Crystal record: LiNi4Sb (F-43m)

This crystal was derived from MgNi4Sb (F-43m) by replacing Mg by Li.

How was it computed?
Structure relaxed by r2SCAN in our DFT code. Also run on that structure: the hybrid HSE06 (our DFT code). Relaxed separately: PBEsol (our DFT code) and the machine-learned potential PET-OMat-S.

Computing times, on virtual CPUs of a shared AMD EPYC server
Method | k-points | One run
r2SCAN (our DFT code) | 10×10×10 | 41 s on 1 CPU
r2SCAN (VASP) | 10×10×10 | not given
PBEsol (our DFT code) | 10×10×10 | 27 s on 1 CPU
OFR2 (VASP) | 10×10×10 | not given
r2SCAN+rVV10 (our DFT code) | 10×10×10 | 81 s on 1 CPU
HSE06 (our DFT code) | 10×10×10 | 66 s on 8 CPUs
PET-OMat-S | n/a | under 1 s on 1 CPU
PBEsol+DMFT (w2dynamics) | 16×16×16 | not given
One run is the wall time to compute the 6-atom cell from scratch, at fixed geometry with those k-points, plus any analysis of its bands, orbitals and charges, which differs between methods. DMFT's k-points and times are for primitive cells, which can have fewer atoms, and one run covers its bands and all the iterations of its loop.

The properties listed below are for a state with no moment on Ni. HSE06 tends to make a metal's bands too wide and its moments too large, so a GGA is often nearer to measurement. The density of states is a broadened average over interpolated bands, and can be 20% or more from the value at the Fermi level itself.

Where are the atoms?
The crystal is cubic, F-43m (No. 216), with a = 6.718 Å. Its sites are Li 4a (0, 0, 0); Ni 16e (0.125, 0.125, 0.625); Sb 4c (1/4, 1/4, 1/4).

What is known of its stability?
At 0 K, PBEsol finds it unstable, with imaginary vibration at the zone centre (down to 27i cm⁻¹).

What does the calculation predict?
Property | Method and value
Formation energy (eV/atom) | r2SCAN gives −0.053, PBEsol gives −0.108, PET-OMat-S gives −0.107
Volume per atom (Å³) | r2SCAN gives 12.63, PBEsol gives 12.54, PET-OMat-S gives 12.99
Bulk modulus (GPa) | PBEsol gives 147, PET-OMat-S gives 131
Density of states at E_F (states/eV per atom) | r2SCAN gives 0.84, HSE06 gives 0.48, PBEsol gives 0.89
Shear modulus (GPa) | PBEsol gives 48, PET-OMat-S gives 49
Debye temperature from elasticity (K) | PBEsol gives 352, PET-OMat-S gives 357
Highest phonon at Γ (cm⁻¹) | PBEsol gives 381, PET-OMat-S gives 364

It has no band gap in r2SCAN, and the states at the Fermi level are mainly Ni d. It has none in HSE06 either. Dynamical mean-field theory (PBEsol+DMFT in w2dynamics; U = 8.5 eV and J = 0.93 eV on Ni d; a static U of 2 eV on Sb p) describes the paramagnet at 600 K. Such results depend on U and J, and some true Mott insulators stay metals. The paramagnet is a Fermi liquid. It has a mass enhancement of 1.7 and no large unscreened d moment.